Relaxed structures: Sc4AsSe4

Films of Sc4AsSe4 with (001) faces were cut to different thicknesses. Each has the bulk's composition, and bare surfaces. Indices refer to the conventional cell of the ordered crystal (I4/m). The in-plane lattice was held at the bulk's, and all atoms relaxed.

The (001) surface of Sc4AsSe4 (I4/m), 5.4 Å film, relaxed in r2SCAN (VASP):
18
Lattice="8.6007 0 0 0 8.6007 0 0 0 15.7063" pbc="T T F"
As 4.3 4.3 6.226
Se 5.958 0.862 6.38
Se 0.862 2.643 6.38
Se 7.739 5.958 6.38
Se 2.643 7.739 6.38
Sc 3.457 1.816 6.684
Sc 6.784 3.457 6.684
Sc 1.816 5.144 6.684
Sc 5.144 6.784 6.684
Sc 6.117 0.844 9.022
Sc 0.844 2.484 9.022
Sc 7.757 6.117 9.022
Sc 2.484 7.757 9.022
Se 3.439 1.657 9.326
Se 6.943 3.439 9.326
Se 1.657 5.162 9.326
Se 5.162 6.943 9.326
As 0 0 9.48

The (001) surface of Sc4AsSe4 (I4/m), 5.4 Å film, relaxed in PBEsol (VASP):
18
Lattice="8.4634 0 0 0 8.4634 0 0 0 15.7063" pbc="T T F"
As 4.232 4.232 6.269
Se 5.891 0.838 6.382
Se 0.838 2.573 6.382
Se 7.626 5.891 6.382
Se 2.573 7.626 6.382
Sc 3.404 1.768 6.697
Sc 6.696 3.404 6.697
Sc 1.768 5.06 6.697
Sc 5.06 6.696 6.697
Sc 5.999 0.828 9.009
Sc 0.828 2.464 9.009
Sc 7.635 5.999 9.009
Sc 2.464 7.635 9.009
Se 3.394 1.659 9.324
Se 6.804 3.394 9.324
Se 1.659 5.069 9.324
Se 5.069 6.804 9.324
As 0 0 9.437

The (001) surface of Sc4AsSe4 (I4/m), 8.1 Å film, relaxed in r2SCAN (VASP):
27
Lattice="8.6007 0 0 0 8.6007 0 0 0 18.4126" pbc="T T F"
As 4.3 4.3 6.12
Se 5.934 0.857 6.415
Se 0.857 2.667 6.415
Se 7.744 5.934 6.415
Se 2.667 7.744 6.415
Sc 3.435 1.807 6.596
Sc 6.794 3.435 6.596
Sc 1.807 5.166 6.596
Sc 5.166 6.794 6.596
As 0 0 9.206
Sc 6.121 0.808 9.206
Se 3.46 1.756 9.206
Sc 0.808 2.479 9.206
Se 6.845 3.46 9.206
Se 1.756 5.141 9.206
Sc 7.793 6.121 9.206
Se 5.141 6.845 9.206
Sc 2.479 7.793 9.206
Sc 3.435 1.807 11.817
Sc 6.794 3.435 11.817
Sc 1.807 5.166 11.817
Sc 5.166 6.794 11.817
Se 5.934 0.857 11.998
Se 0.857 2.667 11.998
Se 7.744 5.934 11.998
Se 2.667 7.744 11.998
As 4.3 4.3 12.292

The (001) surface of Sc4AsSe4 (I4/m), 8.1 Å film, relaxed in PBEsol (VASP):
27
Lattice="8.4634 0 0 0 8.4634 0 0 0 18.4126" pbc="T T F"
As 4.232 4.232 6.169
Se 5.878 0.832 6.441
Se 0.832 2.586 6.441
Se 7.631 5.878 6.441
Se 2.586 7.631 6.441
Sc 3.39 1.759 6.628
Sc 6.705 3.39 6.628
Sc 1.759 5.073 6.628
Sc 5.073 6.705 6.628
As 0 0 9.206
Sc 5.998 0.79 9.206
Se 3.418 1.764 9.206
Sc 0.79 2.466 9.206
Se 6.699 3.418 9.206
Se 1.764 5.046 9.206
Sc 7.673 5.998 9.206
Se 5.046 6.699 9.206
Sc 2.466 7.673 9.206
Sc 3.39 1.759 11.785
Sc 6.705 3.39 11.785
Sc 1.759 5.073 11.785
Sc 5.073 6.705 11.785
Se 5.878 0.832 11.971
Se 0.832 2.586 11.971
Se 7.631 5.878 11.971
Se 2.586 7.631 11.971
As 4.232 4.232 12.244

The (001) surface of Sc4AsSe4 (I4/m), 10.8 Å film, relaxed in r2SCAN (VASP):
36
Lattice="8.6007 0 0 0 8.6007 0 0 0 21.1189" pbc="T T F"
As 4.3 4.3 6.138
Se 5.933 0.864 6.372
Se 0.864 2.667 6.372
Se 7.737 5.933 6.372
Se 2.667 7.737 6.372
Sc 3.441 1.807 6.617
Sc 6.793 3.441 6.617
Sc 1.807 5.16 6.617
Sc 5.16 6.793 6.617
As 0 0 9.114
Sc 6.123 0.829 9.129
Sc 0.829 2.478 9.129
Sc 7.772 6.123 9.129
Sc 2.478 7.772 9.129
Se 3.459 1.721 9.229
Se 6.88 3.459 9.229
Se 1.721 5.142 9.229
Se 5.142 6.88 9.229
Se 6.021 0.842 11.89
Se 0.842 2.579 11.89
Se 7.759 6.021 11.89
Se 2.579 7.759 11.89
Sc 3.472 1.823 11.99
Sc 6.778 3.472 11.99
As 4.3 4.3 12.005
Sc 1.823 5.129 11.99
Sc 5.129 6.778 11.99
Sc 6.108 0.859 14.502
Sc 0.859 2.493 14.502
Sc 7.741 6.108 14.502
Sc 2.493 7.741 14.502
Se 3.437 1.633 14.747
Se 6.968 3.437 14.747
Se 1.633 5.164 14.747
Se 5.164 6.968 14.747
As 0 0 14.981

The (001) surface of Sc4AsSe4 (I4/m), 10.8 Å film, relaxed in PBEsol (VASP):
36
Lattice="8.4634 0 0 0 8.4634 0 0 0 21.1189" pbc="T T F"
As 4.232 4.232 6.202
Se 5.872 0.838 6.412
Se 0.838 2.591 6.412
Se 7.626 5.872 6.412
Se 2.591 7.626 6.412
Sc 3.391 1.759 6.669
Sc 6.704 3.391 6.669
Sc 1.759 5.072 6.669
Sc 5.072 6.704 6.669
As 0 0 9.118
Sc 5.997 0.808 9.152
Sc 0.808 2.467 9.152
Sc 7.655 5.997 9.152
Sc 2.467 7.655 9.152
Se 3.416 1.737 9.252
Se 6.727 3.416 9.252
Se 1.737 5.048 9.252
Se 5.048 6.727 9.252
Se 5.968 0.816 11.867
Se 0.816 2.495 11.867
Se 7.647 5.968 11.867
Se 2.495 7.647 11.867
Sc 3.424 1.765 11.967
Sc 6.698 3.424 11.967
As 4.232 4.232 12.001
Sc 1.765 5.04 11.967
Sc 5.04 6.698 11.967
Sc 5.991 0.84 14.45
Sc 0.84 2.472 14.45
Sc 7.623 5.991 14.45
Sc 2.472 7.623 14.45
Se 3.394 1.64 14.706
Se 6.823 3.394 14.706
Se 1.64 5.069 14.706
Se 5.069 6.823 14.706
As 0 0 14.917
